Relaxed structures: NiAl3

In NiAl3, a fraction x of the Ni atoms was replaced by Ti. Every composition used one cell of 12 atoms with 3 of these sites, and the atoms and the lattice relaxed.

NiAl3 (P-1), relaxed in PBEsol (our DFT code):
{"group": "P-1", "cell": {"a": 2.767, "b": 4.609, "c": 4.681, "alpha": 77.68, "beta": 72.94, "gamma": 89.82}, "sites": [["Al", "1d", 0.5, 0, 0], ["Al", "2i", 0.268, 0.2645, 0.4652], ["Ni", "1c", 0, 0.5, 0]]}

NiAl3 (P-1), relaxed in BEEF-vdW (VASP):
{"group": "P-1", "cell": {"a": 2.807, "b": 4.637, "c": 4.685, "alpha": 78.76, "beta": 72.74, "gamma": 89.9}, "sites": [["Al", "1d", 0.5, 0, 0], ["Al", "2i", 0.2638, 0.2623, 0.4729], ["Ni", "1c", 0, 0.5, 0]]}

NiAl3 (P-1), relaxed in r2SCAN (our DFT code):
{"group": "P-1", "cell": {"a": 2.767, "b": 4.601, "c": 4.664, "alpha": 78.03, "beta": 72.87, "gamma": 89.85}, "sites": [["Al", "1d", 0.5, 0, 0], ["Al", "2i", 0.2663, 0.2633, 0.4686], ["Ni", "1c", 0, 0.5, 0]]}

NiAl3 (P-1), relaxed in HSE06 (our DFT code):
{"group": "P-1", "cell": {"a": 2.78, "b": 4.615, "c": 4.699, "alpha": 77.28, "beta": 72.94, "gamma": 89.8}, "sites": [["Al", "1d", 0.5, 0, 0], ["Al", "2i", 0.2694, 0.2653, 0.4627], ["Ni", "1c", 0, 0.5, 0]]}

NiAl3 (P-1), relaxed in LDA (CP2K):
{"group": "P-1", "cell": {"a": 2.726, "b": 4.556, "c": 4.594, "alpha": 77.86, "beta": 72.9, "gamma": 89.76}, "sites": [["Al", "1d", 0.5, 0, 0], ["Al", "2i", 0.2672, 0.2642, 0.4672], ["Ni", "1c", 0, 0.5, 0]]}

TiNi2Al9 (P-1), relaxed in BEEF-vdW (VASP):
{"group": "P-1", "cell": {"a": 5.529, "b": 5.985, "c": 6.259, "alpha": 73.62, "beta": 76.22, "gamma": 65.11}, "sites": [["Al", "1c", 0, 0.5, 0], ["Al", "2i", 0.0864, 0.6891, 0.3396], ["Al", "2i", 0.2459, 0.003, 0.9857], ["Al", "2i", 0.318, 0.1627, 0.3425], ["Al", "2i", 0.4056, 0.3473, 0.6595], ["Ni", "2i", 0.1755, 0.8282, 0.6583], ["Ti", "1e", 0.5, 0.5, 0]]}

TiNi2Al9 (P-1), relaxed in r2SCAN (our DFT code):
{"group": "P-1", "cell": {"a": 5.489, "b": 5.919, "c": 6.208, "alpha": 73.72, "beta": 76.37, "gamma": 65.29}, "sites": [["Al", "1c", 0, 0.5, 0], ["Al", "2i", 0.0869, 0.6917, 0.3404], ["Al", "2i", 0.2455, 0.0044, 0.9842], ["Al", "2i", 0.3164, 0.1612, 0.3429], ["Al", "2i", 0.4039, 0.3491, 0.658], ["Ni", "2i", 0.1755, 0.8286, 0.6584], ["Ti", "1e", 0.5, 0.5, 0]]}

TiNi2Al9 (P-1), relaxed in HSE06 (our DFT code):
{"group": "P-1", "cell": {"a": 5.531, "b": 5.9, "c": 6.24, "alpha": 73.82, "beta": 75.93, "gamma": 65.54}, "sites": [["Al", "1c", 0, 0.5, 0], ["Al", "2i", 0.0904, 0.693, 0.3388], ["Al", "2i", 0.2467, 0.0024, 0.9787], ["Al", "2i", 0.3139, 0.1622, 0.3437], ["Al", "2i", 0.4013, 0.3513, 0.6576], ["Ni", "2i", 0.1748, 0.8285, 0.6546], ["Ti", "1e", 0.5, 0.5, 0]]}

TiNi2Al9 (P-1), relaxed in LDA (CP2K):
{"group": "P-1", "cell": {"a": 5.426, "b": 5.823, "c": 6.129, "alpha": 73.82, "beta": 76.37, "gamma": 65.37}, "sites": [["Al", "1c", 0, 0.5, 0], ["Al", "2i", 0.0888, 0.6931, 0.3391], ["Al", "2i", 0.2466, 0.0028, 0.9803], ["Al", "2i", 0.3139, 0.1615, 0.3433], ["Al", "2i", 0.4029, 0.3503, 0.658], ["Ni", "2i", 0.1755, 0.8293, 0.6552], ["Ti", "1e", 0.5, 0.5, 0]]}

Ti2NiAl9 (P-1), unstable to distortion according to a learned potential, relaxed in BEEF-vdW (VASP):
{"group": "P-1", "cell": {"a": 5.496, "b": 5.498, "c": 6.667, "alpha": 77.04, "beta": 79.16, "gamma": 73.92}, "sites": [["Al", "1h", 0.5, 0.5, 0.5], ["Al", "2i", 0.0138, 0.6577, 0.8183], ["Al", "2i", 0.1368, 0.816, 0.1713], ["Al", "2i", 0.2506, 0.0297, 0.4998], ["Al", "2i", 0.4974, 0.3256, 0.1672], ["Ni", "1g", 0, 0.5, 0.5], ["Ti", "2i", 0.3632, 0.1859, 0.8426]]}

Ti2NiAl9 (P-1), unstable to distortion according to a learned potential, relaxed in r2SCAN (our DFT code):
{"group": "P-1", "cell": {"a": 5.462, "b": 5.468, "c": 6.619, "alpha": 79.15, "beta": 77.02, "gamma": 73.85}, "sites": [["Al", "1h", 0.5, 0.5, 0.5], ["Al", "2i", 0.0312, 0.2504, 0.4995], ["Al", "2i", 0.1866, 0.8623, 0.8274], ["Al", "2i", 0.3266, 0.4948, 0.1677], ["Al", "2i", 0.342, 0.984, 0.1827], ["Ni", "1f", 0.5, 0, 0.5], ["Ti", "2i", 0.1848, 0.3628, 0.8429]]}

Ti2NiAl9 (P-1), unstable to distortion according to a learned potential, relaxed in HSE06 (our DFT code):
{"group": "P-1", "cell": {"a": 5.459, "b": 5.478, "c": 6.662, "alpha": 79.72, "beta": 77.12, "gamma": 73.75}, "sites": [["Al", "1h", 0.5, 0.5, 0.5], ["Al", "2i", 0.0368, 0.2528, 0.4989], ["Al", "2i", 0.1822, 0.8659, 0.8263], ["Al", "2i", 0.3233, 0.5105, 0.1645], ["Al", "2i", 0.3478, 0.9946, 0.1816], ["Ni", "1f", 0.5, 0, 0.5], ["Ti", "2i", 0.1867, 0.3665, 0.8419]]}

TiAl3 (P-1), relaxed in PBEsol (our DFT code):
{"group": "P-1", "cell": {"a": 3.814, "b": 3.816, "c": 5.057, "alpha": 67.84, "beta": 67.85, "gamma": 89.97}, "sites": [["Al", "1d", 0.5, 0, 0], ["Al", "2i", 0.25, 0.2503, 0.4999], ["Ti", "1c", 0, 0.5, 0]]}

TiAl3 (P-1), relaxed in BEEF-vdW (VASP):
{"group": "P-1", "cell": {"a": 3.837, "b": 3.839, "c": 5.085, "alpha": 67.83, "beta": 67.83, "gamma": 89.97}, "sites": [["Al", "1d", 0.5, 0, 0], ["Al", "2i", 0.25, 0.2503, 0.4999], ["Ti", "1c", 0, 0.5, 0]]}

TiAl3 (P-1), relaxed in r2SCAN (our DFT code):
{"group": "P-1", "cell": {"a": 3.822, "b": 3.824, "c": 5.064, "alpha": 67.82, "beta": 67.83, "gamma": 89.97}, "sites": [["Al", "1d", 0.5, 0, 0], ["Al", "2i", 0.25, 0.2503, 0.4998], ["Ti", "1c", 0, 0.5, 0]]}

TiAl3 (P-1), relaxed in HSE06 (our DFT code):
{"group": "P-1", "cell": {"a": 3.815, "b": 3.818, "c": 5.077, "alpha": 67.92, "beta": 67.93, "gamma": 89.94}, "sites": [["Al", "1d", 0.5, 0, 0], ["Al", "2i", 0.2501, 0.2504, 0.4997], ["Ti", "1c", 0, 0.5, 0]]}

TiAl3 (P-1), relaxed in LDA (CP2K):
{"group": "P-1", "cell": {"a": 3.767, "b": 3.768, "c": 4.997, "alpha": 112.13, "beta": 112.14, "gamma": 90.03}, "sites": [["Al", "1d", 0.5, 0, 0], ["Al", "2i", 0.2501, 0.2502, 0.5001], ["Ti", "1c", 0, 0.5, 0]]}
